Relaxed structures: HfAuN

Films of HfAuN were cut with (010) or (100) faces. Each has the bulk's composition, and bare surfaces. Indices refer to the conventional cell of the ordered crystal (Pmmn). The in-plane lattice was held at the bulk's, and all atoms relaxed.

HfAuN (Pmmn), relaxed in PBEsol:
{"group": "Pmmn", "origin": 2, "cell": {"a": 3.68, "b": 4.021, "c": 6.332}, "sites": [["Au", "2a", 0.25, 0.25, 0.0032], ["Hf", "2b", 0.25, 0.75, 0.3627], ["N", "2a", 0.25, 0.25, 0.4757]]}

HfAuN (Pmmn), relaxed in r2SCAN+SOC:
{"group": "Pmmn", "origin": 2, "cell": {"a": 3.704, "b": 4.013, "c": 6.407}, "sites": [["Au", "2a", 0.25, 0.25, 0.0002], ["Hf", "2b", 0.25, 0.75, 0.3631], ["N", "2a", 0.25, 0.25, 0.4784]]}

The (010) surface of HfAuN (Pmmn), 10.1 Å film, relaxed in r2SCAN:
15
Lattice="6.4028 0 0 0 3.7149 0 0 0 21.0605" pbc="T T F"
Au 0.149 1.857 6.433
N 3.326 1.857 6.474
Hf 2.384 0 6.568
N 2.97 0 8.494
Au 6.258 0 8.482
Hf 4.049 1.857 8.451
Hf 2.326 0 10.53
Au 0.103 1.857 10.53
N 3.377 1.857 10.53
N 2.97 0 12.566
Au 6.258 0 12.578
Hf 4.049 1.857 12.61
Hf 2.384 0 14.493
Au 0.149 1.857 14.628
N 3.326 1.857 14.587

The (010) surface of HfAuN (Pmmn), 10.1 Å film, relaxed in PBEsol:
15
Lattice="6.3317 0 0 0 3.6806 0 0 0 21.0605" pbc="T T F"
Au 0.092 1.84 6.465
N 3.283 1.84 6.482
Hf 2.333 0 6.588
N 2.954 0 8.504
Au 6.257 0 8.501
Hf 4.027 1.84 8.455
Hf 2.295 0 10.53
Au 0.052 1.84 10.53
N 3.352 1.84 10.53
N 2.954 0 12.556
Au 6.257 0 12.559
Hf 4.027 1.84 12.605
Hf 2.333 0 14.472
Au 0.092 1.84 14.596
N 3.283 1.84 14.579

The (010) surface of HfAuN (Pmmn), 10.1 Å film, relaxed in r2SCAN+SOC:
15
Lattice="6.4073 0 0 0 3.7042 0 0 0 21.0605" pbc="T T F"
Au 0.14 1.852 6.477
N 3.326 1.852 6.478
Hf 2.38 0 6.578
N 2.979 0 8.499
Au 6.278 0 8.501
Hf 4.057 1.852 8.454
Hf 2.325 0 10.53
Au 0.089 1.852 10.53
N 3.379 1.852 10.53
N 2.979 0 12.561
Au 6.278 0 12.56
Hf 4.057 1.852 12.606
Hf 2.38 0 14.483
Au 0.14 1.852 14.583
N 3.326 1.852 14.583

The (100) surface of HfAuN (Pmmn), 9.2 Å film, relaxed in r2SCAN:
15
Lattice="4.0253 0 0 0 6.4028 0 0 0 20.335" pbc="T T F"
N 2.013 3.493 6.424
Au 2.013 6.349 6.502
Hf 0 4.171 6.618
Hf 2.013 2.318 8.174
N 0 3.047 8.277
Au 0 6.394 8.346
N 2.013 3.196 10.167
Hf 0 3.982 10.167
Au 2.013 6.326 10.167
Au 0 6.394 11.989
N 0 3.047 12.058
Hf 2.013 2.318 12.161
Hf 0 4.171 13.717
Au 2.013 6.349 13.833
N 2.013 3.493 13.911

The (100) surface of HfAuN (Pmmn), 9.2 Å film, relaxed in PBEsol:
15
Lattice="4.0208 0 0 0 6.3317 0 0 0 20.335" pbc="T T F"
N 2.01 3.476 6.44
Hf 0 4.127 6.642
Au 2.01 6.241 6.574
Hf 2.01 2.29 8.191
N 0 2.998 8.289
Au 0 0.014 8.376
N 2.01 3.173 10.167
Hf 0 3.942 10.167
Au 2.01 6.254 10.167
Au 0 0.014 11.959
N 0 2.998 12.046
Hf 2.01 2.29 12.144
Hf 0 4.127 13.693
Au 2.01 6.241 13.761
N 2.01 3.476 13.895

The (100) surface of HfAuN (Pmmn), 9.2 Å film, relaxed in r2SCAN+SOC:
15
Lattice="4.0135 0 0 0 6.4073 0 0 0 20.335" pbc="T T F"
N 2.007 3.503 6.421
Hf 0 4.175 6.621
Au 2.007 6.341 6.552
Hf 2.007 2.322 8.178
N 0 3.052 8.278
Au 0 6.395 8.361
N 2.007 3.196 10.167
Hf 0 3.986 10.167
Au 2.007 6.335 10.167
Au 0 6.395 11.974
N 0 3.052 12.057
Hf 2.007 2.322 12.157
Hf 0 4.175 13.714
Au 2.007 6.341 13.783
N 2.007 3.503 13.914
